Relaxed structures: MnRh2In

In MnRh2In, every Mn atom was replaced by Mg, Fe or Cd. Each began in the structure of MnRh2In, and the atoms and the lattice relaxed within its symmetry.

MnRh2In (R-3m), spin-polarized, relaxed in r2SCAN (our DFT code):
{"group": "R-3m", "cell": {"a": 4.417, "c": 10.842}, "sites": [["In", "3b", 0, 0, 0.5], ["Mn", "3a", 0, 0, 0], ["Rh", "6c", 0, 0, 0.2495]]}

MnRh2In (R-3m), spin-polarized, relaxed in PBEsol (our DFT code):
{"group": "R-3m", "cell": {"a": 4.378, "c": 10.736}, "sites": [["In", "3b", 0, 0, 0.5], ["Mn", "3a", 0, 0, 0], ["Rh", "6c", 0, 0, 0.2494]]}

MnRh2In (R-3m), spin-polarized, relaxed in rMS-RPBEl (VASP):
{"group": "R-3m", "cell": {"a": 4.42, "c": 10.854}, "sites": [["In", "3b", 0, 0, 0.5], ["Mn", "3a", 0, 0, 0], ["Rh", "6c", 0, 0, 0.2495]]}

MnRh2In (R-3m), spin-polarized, relaxed in r2SCAN+rVV10 (our DFT code):
{"group": "R-3m", "cell": {"a": 4.4, "c": 10.798}, "sites": [["In", "3b", 0, 0, 0.5], ["Mn", "3a", 0, 0, 0], ["Rh", "6c", 0, 0, 0.2495]]}

MnRh2In (R-3m), spin-polarized, relaxed in HSE06 (our DFT code):
{"group": "R-3m", "cell": {"a": 4.43, "c": 10.87}, "sites": [["In", "3b", 0, 0, 0.5], ["Mn", "3a", 0, 0, 0], ["Rh", "6c", 0, 0, 0.2496]]}

MgRh2In (R-3m), relaxed in r2SCAN (our DFT code):
{"group": "R-3m", "cell": {"a": 4.449, "c": 10.9}, "sites": [["In", "3b", 0, 0, 0.5], ["Mg", "3a", 0, 0, 0], ["Rh", "6c", 0, 0, 0.25]]}

MgRh2In (started in R-3m), relaxed in PBEsol (our DFT code):
{"group": "Fm-3m", "cell": {"a": 6.268}, "sites": [["In", "4b", 0, 0, 0.5], ["Mg", "4a", 0, 0, 0], ["Rh", "8c", 0.25, 0.25, 0.25]]}

MgRh2In (R-3m), relaxed in r2SCAN+rVV10 (our DFT code):
{"group": "R-3m", "cell": {"a": 4.433, "c": 10.861}, "sites": [["In", "3b", 0, 0, 0.5], ["Mg", "3a", 0, 0, 0], ["Rh", "6c", 0, 0, 0.25]]}

FeRh2In (R-3m), spin-polarized, not the ground state, relaxed in r2SCAN (our DFT code):
{"group": "R-3m", "cell": {"a": 4.384, "c": 10.77}, "sites": [["Fe", "3a", 0, 0, 0], ["In", "3b", 0, 0, 0.5], ["Rh", "6c", 0, 0, 0.251]]}

FeRh2In (R-3m), spin-polarized, not the ground state, relaxed in PBEsol (our DFT code):
{"group": "R-3m", "cell": {"a": 4.358, "c": 10.695}, "sites": [["Fe", "3a", 0, 0, 0], ["In", "3b", 0, 0, 0.5], ["Rh", "6c", 0, 0, 0.2506]]}

FeRh2In (R-3m), spin-polarized, not the ground state, relaxed in r2SCAN+rVV10 (our DFT code):
{"group": "R-3m", "cell": {"a": 4.368, "c": 10.73}, "sites": [["Fe", "3a", 0, 0, 0], ["In", "3b", 0, 0, 0.5], ["Rh", "6c", 0, 0, 0.2509]]}

CdRh2In (Fm-3m), relaxed in rMS-RPBEl (VASP):
{"group": "Fm-3m", "cell": {"a": 6.403}, "sites": [["Cd", "4a", 0, 0, 0], ["In", "4b", 0, 0, 0.5], ["Rh", "8c", 0.25, 0.25, 0.25]]}

CdRh2In (Fm-3m), relaxed in r2SCAN+rVV10 (our DFT code):
{"group": "Fm-3m", "cell": {"a": 6.359}, "sites": [["Cd", "4a", 0, 0, 0], ["In", "4b", 0, 0, 0.5], ["Rh", "8c", 0.25, 0.25, 0.25]]}

CdRh2In (R-3m), held on the lattice of MnRh2In, relaxed in r2SCAN (our DFT code):
{"group": "R-3m", "cell": {"a": 4.418, "c": 10.841}, "sites": [["Cd", "3a", 0, 0, 0], ["In", "3b", 0, 0, 0.5], ["Rh", "6c", 0, 0, 0.25]]}

CdRh2In (R-3m), held on the lattice of MnRh2In, relaxed in PBEsol (our DFT code):
{"group": "R-3m", "cell": {"a": 4.378, "c": 10.736}, "sites": [["Cd", "3a", 0, 0, 0], ["In", "3b", 0, 0, 0.5], ["Rh", "6c", 0, 0, 0.25]]}

CdRh2In (R-3m), held on the lattice of MnRh2In, relaxed in r2SCAN+rVV10 (our DFT code):
{"group": "R-3m", "cell": {"a": 4.4, "c": 10.798}, "sites": [["Cd", "3a", 0, 0, 0], ["In", "3b", 0, 0, 0.5], ["Rh", "6c", 0, 0, 0.25]]}
